KNa2AgO2 (I4mm)

This crystal was modelled from KNa2CuO2 (I4mm) by replacing Cu by Ag.

Structure relaxed by PBEsol in the program VASP. Also run on that structure: the hybrid HSE06 (our DFT code). Relaxed separately: the machine-learned potential MACE-MPA-0 and r2SCAN (our DFT code).

Computing times, on virtual CPUs of a shared Intel Xeon (Granite Rapids) server
Method | k-points | One run
PBEsol (VASP) | 6×6×6 | not given
r2SCAN (our DFT code) | 6×6×6 | 23 s on 1 CPU
HSE06 (our DFT code) | 3×3×3 | 39 s on 1 CPU
MACE-MPA-0 | n/a | 1.1 s on 1 CPU
One run is the wall time to compute the 6-atom cell from scratch, at fixed geometry with those k-points, plus any analysis of its bands, orbitals and charges, which differs between methods.

The HSE06 k-mesh misses a band edge, which was reached by a step of 0.09 eV along the PBEsol bands.

Tetragonal, I4mm (No. 107), with a = 4.366 Å, c = 11.471 Å
O 2a (0, 0, 0.8328), 2a (0, 0, 0.1815)
Na 4b (0, 1/2, 0.2285)
K 2a (0, 0, 0.4160)
Ag 2a (0, 0, 0.0076)

Property | Method and value
Band gap (eV) | PBEsol gives 1.78, HSE06 gives 3.18, r2SCAN gives 2.19
Formation energy (eV/atom) | PBEsol gives −1.022, MACE-MPA-0 gives −1.092, r2SCAN gives −1.105
Volume per atom (Å³) | PBEsol gives 18.22, MACE-MPA-0 gives 19.21, r2SCAN gives 18.16
Mean static permittivity | PBEsol gives 8.9
Bulk modulus (GPa) | PBEsol gives 40, MACE-MPA-0 gives 34, r2SCAN gives 43
Harmonic-mean electron mass (m_e) | PBEsol gives 0.703, r2SCAN gives 0.708
Harmonic-mean hole mass (m_e) | r2SCAN gives 2.13
Long-wavelength refractive index | PBEsol gives 1.87
Shear modulus (GPa) | PBEsol gives 7, MACE-MPA-0 gives 7, r2SCAN gives 8
Highest TO phonon at Γ (cm⁻¹) | PBEsol gives 535, MACE-MPA-0 gives 484, r2SCAN gives 535

In PBEsol the gap is indirect; the valence edge is mainly O p.

At 0 K, PBEsol finds no imaginary vibration at the zone centre, though MACE-MPA-0 finds a vibration that is very soft or unstable.